Relaxed structures: Sn3GeO8

Shear strain was applied to Sn3GeO8 between [010] and [100]. The strain is the decrease of the right angle between them, in hundredths of a radian. Indices refer to the conventional cell of the ordered crystal (Immm). On the tetragonal axes of the simpler crystal in which Ge and Sn aren't told apart, [010] is of the type <110> and [100] is of the type <001>. Only the atoms relaxed in the strained cells.

Sn3GeO8 (Immm), relaxed in PBE (GPAW):
{"group": "Immm", "cell": {"a": 6.302, "b": 6.694, "c": 6.717}, "sites": [["Ge", "2d", 0, 0.5, 0], ["O", "4g", 0, 0.2013, 0], ["O", "4h", 0, 0.3034, 0.5], ["O", "8m", 0.2337, 0.5, 0.1872], ["Sn", "2c", 0, 0, 0.5], ["Sn", "4e", 0.2492, 0.5, 0.5]]}

Sn3GeO8 (Immm), +0.75% shear strain between [010] and [100], relaxed in PBE (GPAW):
{"group": "C2/m", "cell": {"a": 9.159, "b": 6.717, "c": 6.302, "beta": 133.04}, "sites": [["Ge", "2d", 0, 0.5, 0.5], ["O", "4i", 0.1966, 0, 0.6963], ["O", "4i", 0.2014, 0, 0.2005], ["O", "8j", 0.0005, 0.3128, 0.2668], ["Sn", "2b", 0, 0.5, 0], ["Sn", "4i", 0.0005, 0, 0.2513]]}

Sn3GeO8 (Immm), +1.5% shear strain between [010] and [100], relaxed in PBE (GPAW):
{"group": "C2/m", "cell": {"a": 9.124, "b": 6.717, "c": 6.302, "beta": 132.82}, "sites": [["Ge", "2d", 0, 0.5, 0.5], ["O", "4i", 0.1966, 0, 0.6959], ["O", "4i", 0.2014, 0, 0.1996], ["O", "8j", 0.001, 0.3128, 0.2673], ["Sn", "2b", 0, 0.5, 0], ["Sn", "4i", 0.001, 0, 0.2518]]}

Sn3GeO8 (Immm), +2.25% shear strain between [010] and [100], relaxed in PBE (GPAW):
{"group": "C2/m", "cell": {"a": 9.09, "b": 6.717, "c": 6.302, "beta": 132.59}, "sites": [["Ge", "2d", 0, 0.5, 0.5], ["O", "4i", 0.1966, 0, 0.6956], ["O", "4i", 0.2014, 0, 0.1988], ["O", "8j", 0.0014, 0.3128, 0.2678], ["Sn", "2b", 0, 0.5, 0], ["Sn", "4i", 0.0015, 0, 0.2523]]}
